Relaxed structures: SnGe7Se8

In SnGe7Se8, every Se atom was replaced by O, S or Te. Each began in the structure of SnGe7Se8, and the atoms and the lattice relaxed within its symmetry.

SnGe7Se8 (Cm), relaxed in rVV10 (our DFT code):
{"group": "Cm", "cell": {"a": 9.006, "b": 7.971, "c": 11.376, "beta": 90.21}, "sites": [["Ge", "2a", 0.1889, 0, 0.6329], ["Ge", "2a", 0.3114, 0.5, 0.1252], ["Ge", "2a", 0.3136, 0, 0.1285], ["Ge", "4b", 0.0643, 0.2496, 0.3694], ["Ge", "4b", 0.4365, 0.2496, 0.8748], ["Se", "2a", 0.1285, 0.5, 0.8597], ["Se", "2a", 0.13, 0, 0.8573], ["Se", "2a", 0.3706, 0, 0.3539], ["Se", "2a", 0.373, 0.5, 0.3519], ["Se", "4b", 0.1203, 0.2499, 0.1454], ["Se", "4b", 0.3842, 0.2434, 0.6493], ["Sn", "2a", 0.1734, 0.5, 0.6129]]}

SnGe7Se8 (Cm), relaxed in optB88-vdW (SIESTA):
{"group": "Cm", "cell": {"a": 9.114, "b": 8.003, "c": 11.486, "beta": 90.16}, "sites": [["Ge", "2a", 0.1883, 0.5, 0.8719], ["Ge", "2a", 0.1901, 0, 0.8748], ["Ge", "2a", 0.3088, 0.5, 0.3675], ["Ge", "4b", 0.0618, 0.25, 0.1254], ["Ge", "4b", 0.4376, 0.25, 0.63], ["Se", "2a", 0.128, 0, 0.6485], ["Se", "2a", 0.1303, 0.5, 0.647], ["Se", "2a", 0.3691, 0.5, 0.1438], ["Se", "2a", 0.3706, 0, 0.1413], ["Se", "4b", 0.1148, 0.2562, 0.3503], ["Se", "4b", 0.3806, 0.2502, 0.8535], ["Sn", "2a", 0.3253, 0, 0.3868]]}

SnGe7O8 (Cm), relaxed in r2SCAN+rVV10 (our DFT code):
{"group": "Cm", "cell": {"a": 9.216, "b": 6.034, "c": 9.094, "beta": 90.37}, "sites": [["Ge", "2a", 0.245, 0.5, 0.1325], ["Ge", "2a", 0.2453, 0, 0.1307], ["Ge", "2a", 0.2532, 0.5, 0.6459], ["Ge", "4b", 0.0045, 0.2536, 0.8698], ["Ge", "4b", 0.4963, 0.2509, 0.361], ["O", "2a", 0.0737, 0, 0.2499], ["O", "2a", 0.0745, 0.5, 0.2536], ["O", "2a", 0.429, 0, 0.759], ["O", "2a", 0.431, 0.5, 0.7574], ["O", "4b", 0.1753, 0.2598, 0.7543], ["O", "4b", 0.3238, 0.2498, 0.2433], ["Sn", "2a", 0.2486, 0, 0.6143]]}

SnGe7S8 (Cm), relaxed in r2SCAN+rVV10 (our DFT code):
{"group": "Cm", "cell": {"a": 8.838, "b": 7.301, "c": 10.72, "beta": 90.04}, "sites": [["Ge", "2a", 0.1899, 0.5, 0.1246], ["Ge", "2a", 0.1919, 0, 0.1235], ["Ge", "2a", 0.3051, 0.5, 0.6319], ["Ge", "4b", 0.0602, 0.2502, 0.8772], ["Ge", "4b", 0.4403, 0.2512, 0.3703], ["S", "2a", 0.1189, 0.5, 0.3448], ["S", "2a", 0.1208, 0, 0.345], ["S", "2a", 0.3794, 0.5, 0.8504], ["S", "2a", 0.3817, 0, 0.8551], ["S", "4b", 0.1236, 0.2579, 0.6568], ["S", "4b", 0.3704, 0.251, 0.152], ["Sn", "2a", 0.3233, 0, 0.6121]]}

SnGe7Te8 (Cm), relaxed in r2SCAN+rVV10 (our DFT code):
{"group": "Cm", "cell": {"a": 8.664, "b": 8.451, "c": 12.196, "beta": 90.15}, "sites": [["Ge", "2a", 0.2203, 0.5, 0.6485], ["Ge", "2a", 0.279, 0.5, 0.1469], ["Ge", "2a", 0.2821, 0, 0.1144], ["Ge", "4b", 0.022, 0.2531, 0.3581], ["Ge", "4b", 0.4755, 0.2543, 0.8622], ["Sn", "2a", 0.2399, 0, 0.6146], ["Te", "2a", 0.2385, 0, 0.3694], ["Te", "2a", 0.2432, 0.5, 0.3764], ["Te", "2a", 0.2533, 0.5, 0.878], ["Te", "2a", 0.2578, 0, 0.8829], ["Te", "4b", 0.4957, 0.2469, 0.6337], ["Te", "4b", 0.4997, 0.2523, 0.1306]]}

SnGe7Te8 (Cm), relaxed in optB88-vdW (SIESTA):
{"group": "Cm", "cell": {"a": 8.936, "b": 8.663, "c": 12.52, "beta": 90.23}, "sites": [["Ge", "2a", 0.2155, 0.5, 0.6473], ["Ge", "2a", 0.2824, 0.5, 0.145], ["Ge", "2a", 0.2847, 0, 0.1144], ["Ge", "4b", 0.0233, 0.2538, 0.3585], ["Ge", "4b", 0.4742, 0.2542, 0.8625], ["Sn", "2a", 0.2384, 0, 0.614], ["Te", "2a", 0.2377, 0, 0.3702], ["Te", "2a", 0.2426, 0.5, 0.3766], ["Te", "2a", 0.2544, 0.5, 0.8781], ["Te", "2a", 0.2589, 0, 0.8837], ["Te", "4b", 0.0002, 0.2473, 0.1305], ["Te", "4b", 0.4949, 0.2471, 0.6339]]}

SnGe7S8 (Cm), held on the lattice of SnGe7Se8, relaxed in rVV10 (our DFT code):
{"group": "Cm", "cell": {"a": 9.004, "b": 7.972, "c": 11.381, "beta": 90.19}, "sites": [["Ge", "2a", 0.1961, 0.5, 0.8672], ["Ge", "2a", 0.1971, 0, 0.8674], ["Ge", "2a", 0.3018, 0.5, 0.3603], ["Ge", "4b", 0.0546, 0.2514, 0.1309], ["Ge", "4b", 0.4452, 0.25, 0.6381], ["S", "2a", 0.1225, 0, 0.6576], ["S", "2a", 0.1233, 0.5, 0.6582], ["S", "2a", 0.3771, 0.5, 0.1521], ["S", "2a", 0.3772, 0, 0.1475], ["S", "4b", 0.1206, 0.2611, 0.3411], ["S", "4b", 0.3743, 0.25, 0.846], ["Sn", "2a", 0.3157, 0, 0.3776]]}

SnGe7S8 (Cm), held on the lattice of SnGe7Se8, relaxed in r2SCAN+rVV10 (our DFT code):
{"group": "Cm", "cell": {"a": 9.059, "b": 7.691, "c": 11.111, "beta": 90.01}, "sites": [["Ge", "2a", 0.1942, 0, 0.6377], ["Ge", "2a", 0.3083, 0.5, 0.1314], ["Ge", "2a", 0.309, 0, 0.131], ["Ge", "4b", 0.0592, 0.2499, 0.364], ["Ge", "4b", 0.4401, 0.2488, 0.8706], ["S", "2a", 0.1123, 0.5, 0.8501], ["S", "2a", 0.1128, 0, 0.8451], ["S", "2a", 0.3863, 0.5, 0.3405], ["S", "2a", 0.387, 0, 0.3394], ["S", "4b", 0.1361, 0.2496, 0.1567], ["S", "4b", 0.3697, 0.2392, 0.6609], ["Sn", "2a", 0.1799, 0.5, 0.6203]]}
